Relaxed structures: ThAu2

One point defect at a time was put into ThAu2: Au-on-Th antisite; He interstitial. The perfect cell has 36 atoms. Its lattice was held, and the atoms relaxed.

ThAu2 (P6/mmm), relaxed in r2SCAN:
{"group": "P6/mmm", "cell": {"a": 4.764, "c": 3.481}, "sites": [["Au", "2d", "1/3", "2/3", 0.5], ["Th", "1a", 0, 0, 0]]}

A neutral Au-on-Th antisite in ThAu2 (P6/mmm), 36-atom cell, relaxed in r2SCAN:
{"group": "P6/mmm", "cell": {"a": 9.528, "c": 10.442}, "sites": [["Au", "1a", 0, 0, 0], ["Au", "2d", "1/3", "2/3", 0.5], ["Au", "4h", "1/3", "2/3", 0.1569], ["Au", "6m", 0.1658, 0.3317, 0.5], ["Au", "12o", 0.1666, 0.3332, 0.1677], ["Th", "2e", 0, 0, 0.3173], ["Th", "3f", 0, 0.5, 0], ["Th", "6i", 0, 0.5, 0.3343]]}

A neutral Au-on-Th antisite in ThAu2 (P6/mmm), 36-atom cell, relaxed in PBEsol:
{"group": "P6/mmm", "cell": {"a": 9.501, "c": 10.088}, "sites": [["Au", "1a", 0, 0, 0], ["Au", "2d", "1/3", "2/3", 0.5], ["Au", "4h", "1/3", "2/3", 0.16], ["Au", "6m", 0.1657, 0.3315, 0.5], ["Au", "12o", 0.1663, 0.3326, 0.1637], ["Th", "2e", 0, 0, 0.3176], ["Th", "3f", 0, 0.5, 0], ["Th", "6i", 0, 0.5, 0.334]]}

A neutral He interstitial in ThAu2 (P6/mmm), 36-atom cell, relaxed in r2SCAN:
{"group": "Cmmm", "cell": {"a": 9.528, "b": 16.504, "c": 10.442}, "sites": [["Au", "4i", 0, 0.0836, 0], ["Au", "4i", 0, 0.4165, 0], ["Au", "8n", 0, 0.0858, 0.3019], ["Au", "8n", 0, 0.4165, 0.3392], ["Au", "8p", 0.2499, 0.1669, 0], ["Au", "16r", 0.25, 0.1665, 0.3361], ["He", "2d", 0, 0, 0.5], ["Th", "4h", 0.2452, 0.5, 0.5], ["Th", "4j", 0, 0.247, 0.5], ["Th", "8n", 0, 0.2523, 0.1655], ["Th", "8o", 0.2445, 0.5, 0.1656]]}

A neutral He interstitial in ThAu2 (P6/mmm), 36-atom cell, relaxed in PBEsol:
{"group": "Cmmm", "cell": {"a": 9.501, "b": 16.456, "c": 10.088}, "sites": [["Au", "4j", 0, 0.0835, 0.5], ["Au", "4j", 0, 0.4164, 0.5], ["Au", "8n", 0, 0.086, 0.2005], ["Au", "8n", 0, 0.4166, 0.1583], ["Au", "8q", 0.2496, 0.1669, 0.5], ["Au", "16r", 0.2498, 0.3335, 0.1641], ["He", "2a", 0, 0, 0], ["Th", "4g", 0.2494, 0, 0], ["Th", "4i", 0, 0.2463, 0], ["Th", "8n", 0, 0.2528, 0.3341], ["Th", "8o", 0.2435, 0.5, 0.3343]]}
